Relaxed structures: SnSi7

In SnSi7, one Si atom in 28 (next to 3 Si and 1 Sn) was replaced by C, Ga or Bi. All runs used one cell of 32 atoms, in which the atoms and the lattice relaxed.

C substituting for Si (next to 3 Si and 1 Sn) in SnSi7 (P-43m), 1 in 28, relaxed in PBE (VASP):
{"group": "R3m", "cell": {"a": 15.657, "c": 9.615}, "sites": [["C", "3a", 0, 0, 0.9852], ["Si", "9b", 0.0004, 0.5002, 0.9882], ["Si", "9b", 0.0708, 0.1416, 0.9263], ["Si", "9b", 0.077, 0.1539, 0.6774], ["Si", "9b", 0.1651, 0.0826, 0.5806], ["Si", "9b", 0.1727, 0.0863, 0.3318], ["Si", "18c", 0.0077, 0.2471, 0.0039], ["Si", "18c", 0.0833, 0.4134, 0.9159], ["Sn", "3a", 0, 0, 0.222], ["Sn", "9b", 0.0032, 0.5016, 0.2537]]}

Ga substituting for Si (next to 3 Si and 1 Sn) in SnSi7 (P-43m), 1 in 28, relaxed in PBE (VASP):
{"group": "R3m", "cell": {"a": 15.905, "c": 9.719}, "sites": [["Ga", "3a", 0, 0, 0.9825], ["Si", "9b", 0.08, 0.16, 0.6711], ["Si", "9b", 0.085, 0.1701, 0.917], ["Si", "9b", 0.1664, 0.0832, 0.5846], ["Si", "9b", 0.1667, 0.3335, 0.3211], ["Si", "9b", 0.1739, 0.0869, 0.3381], ["Si", "18c", 0.0008, 0.2499, 0.2503], ["Si", "18c", 0.0089, 0.2554, 0.0038], ["Sn", "3a", 0, 0, 0.2482], ["Sn", "9b", 0.1673, 0.3346, 0.5831]]}

Bi substituting for Si (next to 3 Si and 1 Sn) in SnSi7 (P-43m), 1 in 28, relaxed in PBE (VASP):
{"group": "R3m", "cell": {"a": 16.038, "c": 9.723}, "sites": [["Bi", "3a", 0, 0, 0.9875], ["Si", "9b", 0.08, 0.1599, 0.666], ["Si", "9b", 0.0932, 0.1864, 0.9085], ["Si", "9b", 0.1667, 0.3334, 0.3206], ["Si", "9b", 0.1679, 0.084, 0.585], ["Si", "9b", 0.1783, 0.0892, 0.339], ["Si", "18c", 0.0022, 0.2505, 0.2505], ["Si", "18c", 0.0082, 0.2581, 0.0042], ["Sn", "3a", 0, 0, 0.2793], ["Sn", "9b", 0.1674, 0.3348, 0.5826]]}
